Crystal record: Mn3Ru (Pmmm)

Mn3Ru was derived from Mn3Fe (Pmmm) by replacing Fe by Ru. Relaxed with PBEsol (VASP) in place of PBEsol (our DFT code), this cell has a mean distance to the nearest neighbour of 2.39 Å in place of 2.49 Å, so its geometry is uncertain.

The geometry is from PBEsol (our DFT code, 420 eV cutoff) under symmetry constraints. Single-point runs followed with PBEsol+SOC (VASP). Values from the machine-learned potential MACE-MPA-0 and SOGGA (VASP) follow a separate relaxation.

Computing times, on virtual CPUs of a shared Intel Xeon server
Method | k-points | One run
PBEsol (our DFT code) | 16×11×8 | 2 min on 1 CPU
PBEsol+SOC (VASP) | 16×11×8 | not given
SOGGA (VASP) | 16×11×8 | not given
MACE-MPA-0 | n/a | under 1 s on 1 CPU
PBEsol+DMFT (w2dynamics) | 20×16×10 | not given
One run is the wall time to compute the 4-atom cell from scratch, at fixed geometry with those k-points, plus any analysis of its bands, orbitals and charges, which differs between methods. DMFT's k-points and times are for primitive cells, which can have fewer atoms, and one run covers its bands and all the iterations of its loop.

The formation energy's elemental references include antiferromagnetic fcc Mn. The Fermi velocity is from interpolated bands, which at times puts it 10 to 20% too low. SOGGA is a GGA for solids, which keeps the gradient expansion to second order. The density of states is a broadened average over interpolated bands, and can be 20% or more from the value at the Fermi level itself. The spins were started parallel, and another order may lie lower.

Property | Method and value
Formation energy (eV/atom) | MACE-MPA-0 gives −0.003
Spin moment per atom (μB) | PBEsol+SOC gives 0.16, SOGGA gives 0.00
Volume per atom (Å³) | MACE-MPA-0 gives 12.12
Bulk modulus (GPa) | MACE-MPA-0 gives 145
Density of states at E_F (states/eV per atom) | PBEsol+SOC gives 1.58, SOGGA gives 1.39
Mean Fermi velocity (10⁵ m/s) | SOGGA gives 3.0

r2SCAN in our DFT code has no result, as its relaxation didn't settle in 14 steps. r2SCAN in the program VASP has no result, as it relaxes the crystal to another structure. Dynamical mean-field theory (PBEsol+DMFT in w2dynamics; U = 6 eV and J = 0.76 eV on Mn d; U = 4.7 eV and J = 0.62 eV on Ru d) describes the paramagnet at 600 K. Such results depend on U and J. The paramagnet is a metal whose quasiparticles are damped, so its mass enhancement is rough. It has a mass enhancement of 2.2 and unscreened d moments of up to 1.0 μB.

At 0 K, PBEsol finds no imaginary vibration at the zone centre. In PBEsol it is unstable against its elements.

The crystal is orthorhombic (Pmmm). Its primitive cell in extended XYZ format, in Å:
4
Lattice="2.5625 0 0 0 3.5255 0 0 0 5.0851" pbc="T T T"
Mn 0 0 0
Mn 1.281 1.763 1.228
Mn 1.281 1.763 3.857
Ru 0 0 2.543